Computed properties of Ag3Au3In2 (C2)

Ag3Au3In2 was built from Ag3In (I4/mmm) by replacing 50% of the Ag by Au in an ordered pattern.

Structure relaxed by r2SCAN in the program VASP. Relaxed separately: PBEsol (VASP) and the machine-learned potential MACE-MPA-0.

Computing times, on virtual CPUs of a shared Intel Xeon server
Method | k-points | One run
r2SCAN (VASP) | 5×5×5 | not given
r2SCAN (GPAW) | 5×5×5 | 17 min on 8 CPUs
PBEsol (VASP) | 5×5×5 | not given
TM (VASP) | 5×5×5 | not given
MACE-MPA-0 | n/a | 1.9 s on 1 CPU
One run is the wall time to compute the 16-atom cell from scratch, at fixed geometry with those k-points, plus any analysis of its bands, orbitals and charges, which differs between methods.

The density of states is a broadened average over interpolated bands, and can be 20% or more from the value at the Fermi level itself.

The crystal is monoclinic (C2). Its primitive cell in extended XYZ format, in Å:
16
Lattice="4.1939 4.2809 0 4.1858 -4.2728 0 -2.097 -2.1404 -8.2046" pbc="T T T"
Au 4.19 2.141 -0.028
Au 4.19 -2.133 -0.028
Au 2.106 0.018 -4.072
Au 6.274 -0.01 -4.072
Au 2.093 -2.136 -6.201
Au 0 0 -2.016
Ag 4.193 -2.131 -8.182
Ag -0.007 -2.141 -8.182
Ag 0.011 -2.131 -4.129
Ag 4.175 -2.142 -4.129
Ag 2.097 2.14 -6.17
Ag 4.19 0.004 -2.032
In 2.097 2.14 -2.086
In 2.093 -2.136 -2.069
In 4.19 0.004 -6.111
In 0 0 -6.131

Formation energy (eV/atom): r2SCAN gives −0.125, PBEsol gives −0.126, MACE-MPA-0 gives −0.118
Volume per atom (Å³): r2SCAN gives 18.38, PBEsol gives 17.78, MACE-MPA-0 gives 18.93
Bulk modulus (GPa): MACE-MPA-0 gives 88
Density of states within 0.4 eV of E_F (states/eV per atom): r2SCAN gives 0.31, PBEsol gives 0.31

It has no band gap in r2SCAN. With 7×7×7 k-points in place of 5×5×5, r2SCAN gives a density of states within 0.4 eV of E_F of 0.27 states/eV per atom.

At 0 K, MACE-MPA-0 finds no imaginary vibration in a supercell of 64 atoms. Its r2SCAN energy of mixing from Ag3In and Au3In in the I4/mmm structure is −41 meV/atom.